Relaxed structures: Zr2N

In Zr2N, a fraction x of the Zr atoms was replaced by Ti. Every composition used one cell of 12 atoms with 8 of these sites, and the atoms and the lattice relaxed.

Zr7TiN4 (Imm2), relaxed in PBEsol (our DFT code):
{"group": "Imm2", "cell": {"a": 6.485, "b": 7.594, "c": 7.443}, "sites": [["N", "2a", 0, 0, 0.9879], ["N", "2b", 0, 0.5, 0.502], ["N", "4c", 0.2414, 0, 0.5081], ["Ti", "2a", 0, 0, 0.6991], ["Zr", "2a", 0, 0, 0.2958], ["Zr", "2b", 0, 0.5, 0.2045], ["Zr", "2b", 0, 0.5, 0.798], ["Zr", "8e", 0.2481, 0.2047, 0.9991]]}

Zr3Ti5N4 (Imm2), relaxed in PBEsol (our DFT code):
{"group": "Imm2", "cell": {"a": 6.218, "b": 6.948, "c": 7.454}, "sites": [["N", "2a", 0, 0, 0.7479], ["N", "2b", 0, 0.5, 0.2625], ["N", "4c", 0.2418, 0.5, 0.7425], ["Ti", "2b", 0, 0.5, 0.5477], ["Ti", "8e", 0.2475, 0.3006, 0.2502], ["Zr", "2a", 0, 0, 0.0414], ["Zr", "2a", 0, 0, 0.4553], ["Zr", "2b", 0, 0.5, 0.9591]]}

Zr3Ti5N4 (Imm2), relaxed in SG4 (VASP):
{"group": "Imm2", "cell": {"a": 6.22, "b": 6.956, "c": 7.453}, "sites": [["N", "2a", 0, 0, 0.7479], ["N", "2b", 0, 0.5, 0.2622], ["N", "4c", 0.242, 0.5, 0.7428], ["Ti", "2b", 0, 0.5, 0.5476], ["Ti", "8e", 0.2475, 0.3005, 0.2503], ["Zr", "2a", 0, 0, 0.0414], ["Zr", "2a", 0, 0, 0.4553], ["Zr", "2b", 0, 0.5, 0.9589]]}

Zr3Ti5N4 (Imm2), relaxed in r2SCAN+SOC (our DFT code):
{"group": "Imm2", "cell": {"a": 6.265, "b": 7.005, "c": 7.506}, "sites": [["N", "2a", 0, 0, 0.7485], ["N", "2b", 0, 0.5, 0.2624], ["N", "4c", 0.2412, 0.5, 0.7422], ["Ti", "2b", 0, 0.5, 0.5478], ["Ti", "8e", 0.2462, 0.3009, 0.25], ["Zr", "2a", 0, 0, 0.0417], ["Zr", "2a", 0, 0, 0.4561], ["Zr", "2b", 0, 0.5, 0.9589]]}

Zr3Ti5N4 (Imm2), relaxed in HSE06 (our DFT code):
{"group": "Imm2", "cell": {"a": 6.226, "b": 6.978, "c": 7.469}, "sites": [["N", "2a", 0, 0, 0.7483], ["N", "2b", 0, 0.5, 0.2622], ["N", "4c", 0.2405, 0.5, 0.742], ["Ti", "2b", 0, 0.5, 0.5493], ["Ti", "8e", 0.244, 0.3017, 0.2502], ["Zr", "2a", 0, 0, 0.0417], ["Zr", "2a", 0, 0, 0.4555], ["Zr", "2b", 0, 0.5, 0.9582]]}

ZrTi7N4 (Imm2), relaxed in PBEsol (our DFT code):
{"group": "Imm2", "cell": {"a": 6.079, "b": 6.941, "c": 7.114}, "sites": [["N", "2a", 0, 0, 0.7476], ["N", "2b", 0, 0.5, 0.2634], ["N", "4c", 0.2421, 0, 0.2422], ["Ti", "2a", 0, 0, 0.0446], ["Ti", "2a", 0, 0, 0.4513], ["Ti", "2b", 0, 0.5, 0.5483], ["Ti", "8e", 0.2476, 0.2017, 0.7508], ["Zr", "2b", 0, 0.5, 0.9575]]}
